Tetragonal LaRhGa5 from first principles

The starting structure is a calculated one from the Open Quantum Materials Database.

How was it computed?
Our DFT code relaxed the cell in PBEsol, with our DFT code's soft PAW datasets, plane waves to 420 eV, Gaussian smearing of 0.1 eV. A copy was also relaxed with the machine-learned potential PET-OMAD-S and r2SCAN (our DFT code).

Computing times, on virtual CPUs of a shared Intel Xeon server
Method | k-points | One run
PBEsol (our DFT code) | 8×8×5 | 26 s on 1 CPU
r2SCAN (our DFT code) | 8×8×5 | 48 s on 1 CPU
MS1 (VASP) | 8×8×5 | not given
HSE06 (our DFT code) | 7×7×4 | 47 s on 4 CPUs
PET-OMAD-S | n/a | under 1 s on 1 CPU
PBEsol+DMFT (w2dynamics) | 8×8×6 | not given
One run is the wall time to compute the 7-atom cell from scratch, at fixed geometry with those k-points, plus any analysis of its bands, orbitals and charges, which differs between methods. DMFT's k-points and times are for primitive cells, which can have fewer atoms, and one run covers its bands and all the iterations of its loop.

The resistivity is only the part that phonons cause in a perfect, ordered crystal, by the Boltzmann equation with harmonic phonons and no thermal expansion. In tests, half of 74 compounds measured 1.1 to 2 times r2SCAN's value, or 1.2 to 2.1 times PBEsol's, in part from their defects. A quarter measured more, carbides often several times as much, and a few about a third less than was computed. The mean over directions is the inverse of the mean conductivity, and is near a polycrystal's value.

Where are the atoms?
data_LaRhGa5
_symmetry_space_group_name_H-M 'P4/mmm'
_symmetry_Int_Tables_number 123
_cell_length_a 4.366
_cell_length_b 4.366
_cell_length_c 6.96
_cell_angle_alpha 90
_cell_angle_beta 90
_cell_angle_gamma 90
loop_
_atom_site_label
_atom_site_fract_x
_atom_site_fract_y
_atom_site_fract_z
Ga1 0.5 0.5 0
Ga2 0 0.5 0.3103
Rh1 0 0 0.5
La1 0 0 0

What does the calculation predict?
Formation energy (eV/atom): PBEsol gives −0.590, PET-OMAD-S gives −0.583, r2SCAN gives −0.594
Volume per atom (Å³): PBEsol gives 18.95, PET-OMAD-S gives 18.70, r2SCAN gives 19.43
Resistivity from phonons at 300 K (mean over directions), in μΩ cm: PBEsol gives 18.7
Bulk modulus (GPa): PBEsol gives 90, PET-OMAD-S gives 86

It has no band gap in PBEsol. It has none in HSE06 either. Dynamical mean-field theory (PBEsol+DMFT in w2dynamics; U = 4.5 eV and J = 0.67 eV on Rh d; no 4f states) describes the paramagnet at 600 K. Such results depend on U and J. The paramagnet is a Fermi liquid. It has a mass enhancement of 1.0 and no large unscreened d moment.

What is known of its stability?
At 0 K, PBEsol finds no imaginary vibration in a supercell of 126 atoms.